Relaxed structures: InGaAsSb

The amount of Ge in InGaAsSb was varied, by putting it in place of one As atom in cells of 32 and 16 atoms. In each cell the atoms and the lattice relaxed.

InGaAsSb (I212121), relaxed in HSE06:
{"group": "I2_12_12_1", "cell": {"a": 6.103, "b": 6.123, "c": 12.1}, "sites": [["As", "4b", 0.25, 0.0227, 0.5], ["Ga", "4c", 0, 0.25, 0.6162], ["In", "4c", 0, 0.25, 0.1187], ["Sb", "4a", 0.2256, 0.5, 0.75]]}

Ge substituting for As in InGaAsSb (I212121), 12.5% Ge, relaxed in PBEsol:
32
Lattice="6.0847 -6.0867 0 6.0847 6.0867 0 6.0846 0 12.2152" pbc="T T T"
Ge 7.606 -2.882 0
As 4.556 -0.142 0.024
As 7.606 3.181 0
Ga 6.102 -1.543 1.395
In 9.134 1.508 1.423
In 3.009 1.555 1.394
Ga 6.078 4.567 1.401
Sb 4.722 3.018 3.049
Sb 4.698 -3.032 3.057
Sb 7.434 0.013 3.055
Sb 13.558 -0.009 3.051
In 9.138 -1.512 4.643
Ga 6.1 1.538 4.729
Ga 12.159 1.51 4.68
In 9.113 4.552 4.701
As 7.608 -3.182 6.061
As 4.563 0.143 6.108
As 10.648 0.137 6.108
As 7.604 2.904 6.154
Ga 9.112 -4.549 7.486
In 6.099 -1.534 7.514
Ga 9.137 1.51 7.535
In 12.158 -1.512 7.572
Sb 10.489 -3.069 9.166
Sb 7.738 -0.009 9.164
Sb 13.862 0.013 9.16
Sb 10.513 3.055 9.158
In 12.203 -4.532 10.821
Ga 9.133 -1.519 10.814
Ga 15.194 -1.543 10.82
In 12.162 1.508 10.792
As 16.74 -0.142 12.191

Ge substituting for As in InGaAsSb (I212121), 12.5% Ge, relaxed in HSE06:
32
Lattice="6.1084 -6.1046 -0.0016 6.1084 6.1046 -0.0016 6.1052 0 12.2472" pbc="T T T"
Ge 7.635 -2.895 -0.002
As 4.572 -0.137 0.021
As 7.635 3.185 -0.002
Ga 6.125 -1.547 1.393
In 9.17 1.512 1.436
In 3.021 1.558 1.397
Ga 6.103 4.581 1.413
Sb 4.715 -3.039 3.065
Sb 7.468 0.009 3.062
Sb 13.614 -0.005 3.057
Sb 4.732 3.029 3.057
In 9.17 -1.52 4.652
Ga 6.12 1.539 4.728
Ga 12.207 1.516 4.687
In 9.15 4.568 4.698
As 7.635 -3.189 6.087
As 4.58 0.14 6.123
As 10.688 0.133 6.122
As 7.633 2.916 6.158
Ga 9.147 -4.565 7.517
In 6.118 -1.537 7.546
In 12.206 -1.52 7.591
Ga 9.169 1.516 7.557
Sb 10.536 -3.076 9.188
Sb 7.762 -0.005 9.186
Sb 13.908 0.009 9.182
Sb 10.552 3.066 9.18
In 12.247 -4.547 10.848
Ga 9.165 -1.524 10.832
In 12.206 1.512 10.807
Ga 15.251 -1.547 10.85
As 16.804 -0.137 12.222

Ge substituting for As in InGaAsSb (I212121), 25% Ge, relaxed in PBEsol:
16
Lattice="-3.0213 -3.0305 -6.1302 -3.0388 -3.0282 6.1379 -6.0775 6.0761 0.0099" pbc="T T T"
Sb -4.382 0.026 -3.058
Sb -7.714 3.056 -3.06
In -6.03 -4.524 -1.402
Ga -9.091 -1.501 -1.386
Ga -3.039 -1.534 -1.406
In -6.073 1.512 -1.42
Ge -4.549 -2.859 -0.005
As -7.595 -0.121 0.032
As -1.511 -0.138 -0.011
As -4.555 3.175 0.019
Ga -6.053 -1.523 1.385
In -9.141 1.557 1.393
Ga -6.085 4.557 1.43
In -3.032 1.505 1.459
Sb -4.724 -0.013 3.087
Sb -7.464 3.023 3.078

Ge substituting for As in InGaAsSb (I212121), 25% Ge, relaxed in HSE06:
16
Lattice="-3.0622 -3.0604 -6.0931 -3.0701 -3.0663 6.0999 -6.1172 6.1115 0.001" pbc="T T T"
Sb -7.775 3.067 -3.052
Sb -4.429 0.009 -3.047
In -6.108 -4.581 -1.399
Ga -9.186 -1.538 -1.387
Ga -3.068 -1.546 -1.396
In -6.127 1.513 -1.424
Ge -4.596 -2.907 -0.005
As -7.664 -0.142 0.019
As -1.522 -0.139 -0.009
As -4.59 3.184 0.009
Ga -6.119 -1.551 1.374
In -9.217 1.543 1.379
Ga -6.126 4.58 1.43
In -3.054 1.511 1.459
Sb -7.528 3.026 3.048
Sb -4.755 -0.026 3.055
